Magnetic moments of NaLi3V2F12 (P1)

The starting structure is that of Li2MnF6 (P-3), with Mn replaced by V, and the Li on one of its sites replaced by Na.

Method
VASP relaxed the atoms and the lattice in PBE+U, with PBE PAW potentials (Li_sv, F, Na_pv, V_pv), a 520 eV cutoff, Gaussian smearing of 0.05 eV, U = 3.25 eV on V d and 5×5×3 k-points along the computed cell's own vectors. r2SCAN was run once at that geometry, with no U, from the same starting spins. The spins are collinear and spin–orbit coupling is left out, so no moment has an orbital part. An atom's moment is the part within a sphere round it, so the atoms' moments needn't add up to the cell's. In a test, such moments on V to Ni lay typically 0.2 to 0.4 μB from measured ordered moments. In a test, a search of spin orders like the one below ended with antiparallel spins for three in four known antiferromagnets, and with parallel ones for seven in eight ferromagnets.

Computing times, on virtual CPUs of a shared Intel Xeon server
Method | k-points | Work | Runs | Total CPU time
PBE+U (VASP) | 5×5×3 | 1 cell of 18 atoms, relaxed | 17 | 23 h
r2SCAN (VASP) | 5×5×3 | 1 cell of 18 atoms, fixed geometry | 1 | 3.4 h
A total includes any relaxation, mostly from another method's geometry, and further runs for band edges, spin states, other properties or references, whose cells and meshes can differ.

The PBE+U formation energy is against the pure elements, each relaxed by the same method but with no U on V. It includes the fitted corrections of Wang et al. (2021) that the Materials Project uses: −0.462 eV for each F and −1.700 eV for each V. In a test on known compounds, such values lay typically 0.05 eV per atom from measured enthalpies, and over 0.18 in one case of ten. It doesn't show whether the crystal is stable against other compounds.

Results
Net spin moment of the 18-atom cell: PBE+U gives 2.00 μB, r2SCAN gives 2.00 μB
Formation energy: PBE+U gives −3.148 eV/atom
Volume: PBE+U gives 12.10 Å³ per atom

In PBE+U the state given has parallel spins, and a gap at the computed k-points. Its spins started with sizes of 3 μB on V. The crystal was first relaxed from a start with parallel spins, and one other pattern of signs was then tried at that geometry. The first state was taken further. The other had antiparallel spins that cancel, and lay within 1 meV per atom of V of it, above or below. So small a difference leaves the true order open. While the symmetry was kept, the lowest of these states had partly filled d levels and no gap. So it was relaxed again with no symmetry, which lets the d orbitals fill otherwise. That lowered it by 57 meV per atom, and gave the structure and values here. The orders weren't compared again. Any distortions of under 0.02 Å were then averaged out. The crystal started in the space group P-3 and ended in P1. That change may belong to this one state at 0 K, and need not be seen in a sample.

Structure
The crystal is triclinic, P1 (No. 1), with a = 5.113 Å, b = 5.138 Å, c = 9.510 Å, α = 90.0°, β = 90.5°, γ = 119.4°. These and the sites are of the conventional cell, and the computed one has 18 atoms.

Element | Site | Position | Spin moment in PBE+U (μB) | Spin moment in r2SCAN (μB)
Li | 1a | 0.3321, 0.6795, 0.2345 | 0.00 | 0.00
Li | 1a | 0.9774, 0.9587, 0.0003 | 0.00 | 0.00
Li | 1a | 0.6848, 0.3349, 0.7635 | 0.00 | 0.00
F | 1a | 0.3614, 0.9717, 0.6518 | −0.02 | −0.02
F | 1a | 0.3425, 0.0272, 0.1273 | 0.00 | 0.01
F | 1a | 0.9541, 0.3275, 0.1274 | −0.02 | −0.03
F | 1a | 0.0236, 0.3745, 0.6498 | 0.00 | 0.01
F | 1a | 0.3406, 0.3665, 0.8695 | −0.02 | −0.03
F | 1a | 0.3775, 0.3589, 0.3468 | −0.02 | −0.02
F | 1a | 0.6293, 0.6349, 0.6492 | 0.01 | 0.02
F | 1a | 0.6607, 0.6448, 0.1265 | 0.01 | 0.02
F | 1a | 0.9795, 0.6225, 0.3477 | 0.01 | 0.01
F | 1a | 0.0340, 0.6718, 0.8721 | 0.00 | 0.01
F | 1a | 0.6557, 0.9739, 0.8709 | 0.01 | 0.01
F | 1a | 0.6348, 0.0175, 0.3491 | 0.01 | 0.01
Na | 1a | 0.9921, 0.9940, 0.4991 | 0.00 | 0.00
V | 1a | 0.3407, 0.6648, 0.7619 | 0.98 | 0.96
V | 1a | 0.6593, 0.3319, 0.2361 | 0.98 | 0.96